Magnetic moments of PbV3O4F6 (Fm-3m)

The starting structure is that of PbZr3O4F6 (Fm-3m), with Zr replaced by V.

Method
VASP relaxed the atoms and the lattice in PBE+U, with PBE PAW potentials (O, F, V_pv, Pb_d), a 520 eV cutoff, Gaussian smearing of 0.05 eV, U = 3.25 eV on V d and 4×4×4 k-points along the computed cell's own vectors. r2SCAN was run once at that geometry, with no U, from the same starting spins. The spins are collinear and spin–orbit coupling is left out, so no moment has an orbital part. An atom's moment is the part within a sphere round it, so the atoms' moments needn't add up to the cell's. In a test, such moments on V to Ni lay typically 0.2 to 0.4 μB from measured ordered moments. In a test, a search of spin orders like the one below ended with antiparallel spins for three in four known antiferromagnets, and with parallel ones for seven in eight ferromagnets.

Computing times, on virtual CPUs of a shared Intel Xeon server
Method | k-points | Work | Runs | Total CPU time
PBE+U (VASP) | 4×4×4 | 1 cell of 28 atoms, relaxed | 5 | 5 h
r2SCAN (VASP) | 4×4×4 | 1 cell of 28 atoms, fixed geometry | 1 | 84 min
A total includes any relaxation, mostly from another method's geometry, and further runs for band edges, spin states, other properties or references, whose cells and meshes can differ.

In a metal, r2SCAN tends to overstate moments. The PBE+U formation energy is against the pure elements, each relaxed by the same method but with no U on V. It includes the fitted corrections of Wang et al. (2021) that the Materials Project uses: −0.687 eV for each O, −0.462 eV for each F and −1.700 eV for each V. In a test on known compounds, such values lay typically 0.05 eV per atom from measured enthalpies, and over 0.18 in one case of ten. It doesn't show whether the crystal is stable against other compounds.

Structure
The crystal is cubic (Fm-3m). Its 28-atom cell in JSON:
{"lattice_angstrom": [[0.0, 5.2429, 5.2429], [5.2429, 0.0, 5.2429], [5.2429, 5.2429, 0.0]], "species": ["O", "O", "O", "O", "O", "O", "O", "O", "F", "F", "F", "F", "F", "F", "F", "F", "F", "F", "F", "F", "V", "V", "V", "V", "V", "V", "Pb", "Pb"], "fractional": [[0.8864, 0.3407, 0.8864], [0.1136, 0.1136, 0.6593], [0.6593, 0.1136, 0.1136], [0.1136, 0.1136, 0.1136], [0.3407, 0.8864, 0.8864], [0.8864, 0.8864, 0.8864], [0.8864, 0.8864, 0.3407], [0.1136, 0.6593, 0.1136], [0.1672, 0.8328, 0.5], [0.5, 0.8328, 0.1672], [0.1672, 0.5, 0.5], [0.5, 0.5, 0.8328], [0.5, 0.5, 0.1672], [0.5, 0.8328, 0.5], [0.1672, 0.5, 0.8328], [0.8328, 0.5, 0.5], [0.5, 0.1672, 0.5], [0.8328, 0.5, 0.1672], [0.5, 0.1672, 0.8328], [0.8328, 0.1672, 0.5], [0.2214, 0.2214, 0.7786], [0.2214, 0.7786, 0.7786], [0.7786, 0.2214, 0.2214], [0.2214, 0.7786, 0.2214], [0.7786, 0.2214, 0.7786], [0.7786, 0.7786, 0.2214], [0.75, 0.75, 0.75], [0.25, 0.25, 0.25]]}

Spin moments in μB, in the same order of atoms:
PBE+U: −0.10 −0.10 −0.10 −0.10 −0.10 −0.10 −0.10 −0.10 −0.01 −0.01 −0.01 −0.01 −0.01 −0.01 −0.01 −0.01 −0.01 −0.01 −0.01 −0.01 1.12 1.12 1.12 1.12 1.12 1.12 0.01 0.01
r2SCAN: −0.11 −0.11 −0.11 −0.11 −0.11 −0.11 −0.11 −0.11 −0.01 −0.01 −0.01 −0.01 −0.01 −0.01 −0.01 −0.01 −0.01 −0.01 −0.01 −0.01 1.13 1.13 1.13 1.13 1.13 1.13 0.00 0.00

Results
Property | Method and value
Net spin moment of the 28-atom cell | PBE+U gives 6.00 μB, r2SCAN gives 6.00 μB
Formation energy | PBE+U gives −2.542 eV/atom
Volume | PBE+U gives 10.29 Å³ per atom

In PBE+U the state given has parallel spins, and no gap or one of under 0.1 eV. Its spins started with sizes of 3 μB on V. The crystal was first relaxed from a start with parallel spins, and two other patterns of signs were then tried at that geometry. The first state is the one given. The nearest other had antiparallel spins that don't cancel, with a net moment of 4.00 μB for this cell, and lay 2 meV per atom of V above it. So small a difference leaves the true order open. The relaxation kept the symmetry of the atoms and their starting spins. Any distortions of under 0.02 Å were then averaged out.